Relaxed structures: FeSi

Biaxial strain was applied to FeSi in the (111) plane. Positive strain is tensile. The atoms and the rest of the lattice relaxed, so that the only stress is the imposed one.

FeSi (P213), -1% biaxial strain in the (111) plane, relaxed in PBE (VASP):
{"group": "R3", "cell": {"a": 6.227, "c": 7.747}, "sites": [["Fe", "3a", 0, 0, 0.1365], ["Fe", "9b", 0.0163, 0.7583, 0.6208], ["Si", "3a", 0, 0, 0.8413], ["Si", "9b", 0.1064, 0.3945, 0.0533]]}

FeSi (P213), -0.5% biaxial strain in the (111) plane, relaxed in PBE (VASP):
{"group": "R3", "cell": {"a": 6.259, "c": 7.725}, "sites": [["Fe", "3a", 0, 0, 0.1364], ["Fe", "9b", 0.0158, 0.758, 0.621], ["Si", "3a", 0, 0, 0.841], ["Si", "9b", 0.1062, 0.3942, 0.0532]]}

FeSi (P213), +0.5% biaxial strain in the (111) plane, relaxed in PBE (VASP):
{"group": "R3", "cell": {"a": 6.322, "c": 7.683}, "sites": [["Fe", "3a", 0, 0, 0.8636], ["Fe", "9b", 0.0906, 0.6813, 0.0453], ["Si", "3a", 0, 0, 0.1595], ["Si", "9b", 0.0458, 0.2731, 0.6137]]}

FeSi (P213), +1% biaxial strain in the (111) plane, relaxed in PBE (VASP):
{"group": "R3", "cell": {"a": 6.353, "c": 7.663}, "sites": [["Fe", "3a", 0, 0, 0.8636], ["Fe", "9b", 0.0902, 0.6807, 0.0451], ["Si", "3a", 0, 0, 0.1597], ["Si", "9b", 0.0461, 0.2735, 0.6138]]}

FeSi (P213), +1% biaxial strain in the (111) plane, other dimensions held, relaxed in PBE (VASP):
{"group": "R3", "cell": {"a": 6.353, "c": 7.704}, "sites": [["Fe", "3a", 0, 0, 0.8641], ["Fe", "9b", 0.0901, 0.6804, 0.045], ["Si", "3a", 0, 0, 0.1598], ["Si", "9b", 0.0462, 0.2734, 0.6137]]}
